Relaxed structures: SrCaSi

One point defect at a time was put into SrCaSi: Si vacancy; Ca interstitial. The perfect cell has 24 atoms. Its lattice was held, and the atoms relaxed.

A neutral Si vacancy in SrCaSi (Pnma), 24-atom cell, relaxed in PBEsol (Quantum ESPRESSO):
23
Lattice="-7.9723 4.8859 0 7.9723 4.8859 0 0 -4.8859 -9.006" pbc="T T T"
Ca -1.195 -1.216 -8.317
Ca -1.195 3.659 -8.317
Si 1.831 -1.248 -8.057
Si 1.831 3.691 -8.057
Sr -3.806 1.221 -7.409
Sr 4.134 1.221 -7.372
Sr 0.158 1.221 -6.088
Sr 0.201 6.107 -6.094
Si -2.126 -1.219 -5.454
Si -2.126 3.662 -5.454
Ca -5.136 3.662 -5.183
Ca 2.836 3.667 -5.183
Ca 5.165 1.221 -3.85
Ca -2.744 1.221 -3.803
Si 2.101 1.221 -3.52
Si 2.203 6.107 -3.512
Sr -0.105 -1.352 -2.956
Sr -0.105 3.795 -2.956
Sr 3.732 3.549 -1.64
Sr -4.241 3.779 -1.64
Si -1.844 6.107 -0.974
Ca 1.09 1.221 -0.656
Ca 1.196 6.107 -0.629

A neutral Ca interstitial in SrCaSi (Pnma), 24-atom cell, relaxed in PBEsol (Quantum ESPRESSO):
25
Lattice="-7.9723 4.8859 0 7.9723 4.8859 0 0 -4.8859 -9.006" pbc="T T T"
Ca -1.332 -1.162 -8.343
Ca -1.332 3.605 -8.343
Si 1.912 -1.352 -8.202
Si 1.912 3.795 -8.202
Sr 4.155 1.221 -7.385
Sr -3.705 1.221 -6.805
Sr 0.227 1.221 -6.164
Sr 0.204 6.107 -6.206
Si -2.077 -1.233 -5.418
Si -2.077 3.675 -5.418
Ca 2.793 3.582 -5.234
Ca -5.179 3.747 -5.234
Ca -2.417 1.221 -3.797
Ca 5.196 1.221 -3.846
Si 2.25 6.107 -3.697
Si 2.108 1.221 -3.437
Sr -0.053 -1.381 -2.909
Sr -0.053 3.824 -2.909
Sr -4.142 3.314 -1.88
Sr 3.83 4.015 -1.88
Si -1.764 6.107 -1.006
Si -2.091 1.221 -0.88
Ca 0.643 1.221 -0.747
Ca -4.582 6.107 -0.664
Ca 1.235 6.107 -0.624
